Relaxed structures: Mg2Cd3HgTe6

Biaxial strain was applied to Mg2Cd3HgTe6 in the (100) plane. Positive strain is tensile. Indices refer to the conventional cell of the ordered crystal (Cm). The atoms and the rest of the lattice relaxed, so that the only stress is the imposed one.

Mg2Cd3HgTe6 (Cm), +1% biaxial strain in the (100) plane, relaxed in PBE (VASP):
{"group": "Cm", "cell": {"a": 20.001, "b": 4.719, "c": 9.414, "beta": 103.62}, "sites": [["Cd", "2a", 0.1681, 0.5, 0.8322], ["Cd", "2a", 0.3325, 0, 0.168], ["Cd", "2a", 0.4999, 0.5, 0.4984], ["Hg", "2a", 0.4998, 0.5, 0.0001], ["Mg", "2a", 0.1663, 0.5, 0.3348], ["Mg", "2a", 0.3326, 0, 0.6656], ["Te", "2a", 0.0844, 0, 0.7907], ["Te", "2a", 0.0859, 0, 0.2938], ["Te", "2a", 0.2484, 0.5, 0.128], ["Te", "2a", 0.2519, 0.5, 0.6217], ["Te", "2a", 0.4144, 0, 0.9555], ["Te", "2a", 0.4158, 0, 0.4611]]}

Mg2Cd3HgTe6 (Cm), +2% biaxial strain in the (100) plane, relaxed in PBE (VASP):
{"group": "Cm", "cell": {"a": 19.754, "b": 4.766, "c": 9.507, "beta": 103.93}, "sites": [["Cd", "2a", 0.1681, 0.5, 0.832], ["Cd", "2a", 0.3324, 0, 0.1681], ["Cd", "2a", 0.5, 0.5, 0.4985], ["Hg", "2a", 0.4997, 0.5, 0.0002], ["Mg", "2a", 0.1664, 0.5, 0.3347], ["Mg", "2a", 0.3326, 0, 0.6656], ["Te", "2a", 0.0844, 0, 0.7908], ["Te", "2a", 0.0861, 0, 0.2939], ["Te", "2a", 0.2483, 0.5, 0.1277], ["Te", "2a", 0.2519, 0.5, 0.6218], ["Te", "2a", 0.4143, 0, 0.9557], ["Te", "2a", 0.4158, 0, 0.461]]}

Mg2Cd3HgTe6 (Cm), +3% biaxial strain in the (100) plane, relaxed in PBE (VASP):
{"group": "Cm", "cell": {"a": 19.503, "b": 4.813, "c": 9.6, "beta": 104.26}, "sites": [["Cd", "2a", 0.1677, 0.5, 0.8318], ["Cd", "2a", 0.3319, 0, 0.1681], ["Cd", "2a", 0.4999, 0.5, 0.5014], ["Hg", "2a", 0.0004, 0, 0.9996], ["Mg", "2a", 0.1674, 0.5, 0.3344], ["Mg", "2a", 0.3335, 0, 0.6654], ["Te", "2a", 0.0842, 0.5, 0.5391], ["Te", "2a", 0.0858, 0.5, 0.0443], ["Te", "2a", 0.248, 0, 0.3781], ["Te", "2a", 0.2517, 0, 0.8726], ["Te", "2a", 0.4137, 0.5, 0.706], ["Te", "2a", 0.4156, 0.5, 0.2091]]}

Mg2Cd3HgTe6 (Cm), +3% biaxial strain in the (100) plane, other dimensions held, relaxed in PBE (VASP):
{"group": "Cm", "cell": {"a": 20.276, "b": 4.813, "c": 9.6, "beta": 103.7}, "sites": [["Cd", "2a", 0.1675, 0.5, 0.8319], ["Cd", "2a", 0.332, 0, 0.1678], ["Cd", "2a", 0.5, 0.5, 0.5011], ["Hg", "2a", 0.0003, 0, 0.9999], ["Mg", "2a", 0.1673, 0.5, 0.3345], ["Mg", "2a", 0.3336, 0, 0.6655], ["Te", "2a", 0.0841, 0.5, 0.5393], ["Te", "2a", 0.0855, 0.5, 0.0441], ["Te", "2a", 0.2483, 0, 0.378], ["Te", "2a", 0.2514, 0, 0.8726], ["Te", "2a", 0.4142, 0.5, 0.7061], ["Te", "2a", 0.4157, 0.5, 0.2091]]}
